LuCuO3 (R-3c)

This crystal was built from LaCuO3 (R-3c) by replacing La by Lu.

Structure relaxed by r2SCAN in the program VASP. Also run on that structure: the hybrid HSE06 (VASP). Relaxed separately: the machine-learned potential SevenNet-l3i5.

Computing times, on virtual CPUs of a shared Intel Xeon server
Method | k-points | One run
r2SCAN (VASP) | 7×7×7 | not given
r2SCAN (GPAW) | 7×7×7 | 4.4 min on 8 CPUs
MS-B86bl (VASP) | 7×7×7 | not given
revTPSS (VASP) | 7×7×7 | not given
HSE06 (VASP) | 6×6×6 | not given
SevenNet-l3i5 | n/a | under 1 s on 1 CPU
PBEsol+DMFT (w2dynamics) | 10×10×10 | not given
One run is the wall time to compute the 10-atom cell from scratch, at fixed geometry with those k-points, plus any analysis of its bands, orbitals and charges, which differs between methods. HSE06 (VASP) takes its exact exchange from every second k-point along each axis. DMFT's k-points and times are for primitive cells, which can have fewer atoms, and one run covers its bands and all the iterations of its loop.

A machine-learned potential finds that this structure, once disturbed, distorts and gains at least 113 meV per atom. HSE06 tends to make a metal's bands too wide and its moments too large, so a GGA is often nearer to measurement. The density of states is a broadened average over interpolated bands, and can be 20% or more from the value at the Fermi level itself.

The crystal is trigonal (R-3c). Its primitive cell in extended XYZ format, in Å:
10
Lattice="2.7015 1.5597 4.1194 -2.7015 1.5597 4.1194 0 -3.1195 4.1194" pbc="T T T"
O -0.509 1.56 7.209
O 0.509 -1.56 5.149
O -1.096 -1.22 7.209
O 1.096 1.22 5.149
O 1.605 -0.339 7.209
O -1.605 0.339 5.149
Cu 0 0 0
Cu 0 0 6.179
Lu 0 0 3.09
Lu 0 0 9.269

Formation energy (eV/atom): r2SCAN gives −2.177, SevenNet-l3i5 gives −1.968
Volume per atom (Å³): r2SCAN gives 10.41, SevenNet-l3i5 gives 10.55
Density of states at E_F (states/eV per atom): r2SCAN gives 0.23, HSE06 gives 0.16

It has no band gap in r2SCAN, and the states at the Fermi level are mainly Cu d and O p. It has none in HSE06 either. Dynamical mean-field theory (PBEsol+DMFT in w2dynamics; U = 9.4 eV and J = 0.98 eV on Cu d; a static U of 8 eV on O p; no 4f states) describes the paramagnet at 600 K. Such results depend on U and J, and some true Mott insulators stay metals. The paramagnet is a Fermi liquid. It has a mass enhancement of 1.3 and no large unscreened d moment.

At 0 K, SevenNet-l3i5 finds it unstable, with imaginary vibration at the zone centre (down to 125i cm⁻¹).